Crystal record: TiVAs (P-62m)

This crystal was built from TiCrAs (P-62m) by replacing Cr by V.

Method
We optimised the atoms and lattice with plane-wave r2SCAN in VASP, keeping the symmetry. We then ran PBEsol+SOC (VASP) on the result. For comparison we relaxed it with PBEsol (VASP).

Computing times, on virtual CPUs of a shared Intel Xeon server
Method | k-points | One run
r2SCAN (VASP) | 6×6×10 | not given
PBEsol (VASP) | 6×6×10 | not given
PBEsol+SOC (VASP) | 6×6×10 | not given
MS-B86bl (VASP) | 6×6×10 | not given
PBEsol+DMFT (w2dynamics) | 12×8×8 | 10 min on 8 CPUs
One run is the wall time to compute the 9-atom cell from scratch, at fixed geometry with those k-points, plus any analysis of its bands, orbitals and charges, which differs between methods. DMFT's k-points and times are for primitive cells, which can have fewer atoms, and one run covers its bands and all the iterations of its loop.

r2SCAN tends to overstate a metal's moments. The density of states is a broadened average over interpolated bands, and can be 20% or more from the value at the Fermi level itself. Bulk TiVAs was computed with parallel spins. At its relaxed geometry under PBEsol, one antiparallel start ends about 25 meV per magnetic atom higher, and no other order was tried. That test may not hold for r2SCAN, which finds much larger moments.

Structure
The crystal is hexagonal (P-62m). Its primitive cell in extended XYZ format, in Å:
9
Lattice="6.7252 0 0 -3.3626 5.8242 0 0 0 3.4612" pbc="T T T"
Ti 2.726 0 0
Ti 2 3.464 0
Ti -1.363 2.361 0
V 4.998 0 1.731
V 0.864 1.496 1.731
V -2.499 4.328 1.731
As 0 0 0
As 0 3.883 1.731
As 3.363 1.941 1.731

Properties
Property | Method and value
Formation energy (eV/atom) | r2SCAN gives −0.833, PBEsol gives −0.749
Spin moment per atom (μB) | r2SCAN gives 0.43, PBEsol gives 0.34, PBEsol+SOC gives 0.36
Volume per atom (Å³) | r2SCAN gives 15.06, PBEsol gives 14.52
Density of states at E_F (states/eV per atom) | r2SCAN gives 0.28, PBEsol gives 0.88, PBEsol+SOC gives 0.82

It has no band gap in r2SCAN, and the states at the Fermi level are mainly V d and Ti d. Dynamical mean-field theory (PBEsol+DMFT in w2dynamics; U = 3.7 eV and J = 0.57 eV on Ti d; U = 4.9 eV and J = 0.64 eV on V d; a static U of 2 eV on As p) describes the paramagnet at 600 K. Such results depend on U and J, and some true Mott insulators stay metals. The paramagnet is a metal whose quasiparticles are damped, so its mass enhancement is rough. It has a mass enhancement of 1.6 and unscreened d moments of up to 0.8 μB.

Stability
At 0 K, the machine-learned potential MACE-MPA-0 finds no imaginary vibration in a supercell of 18 atoms.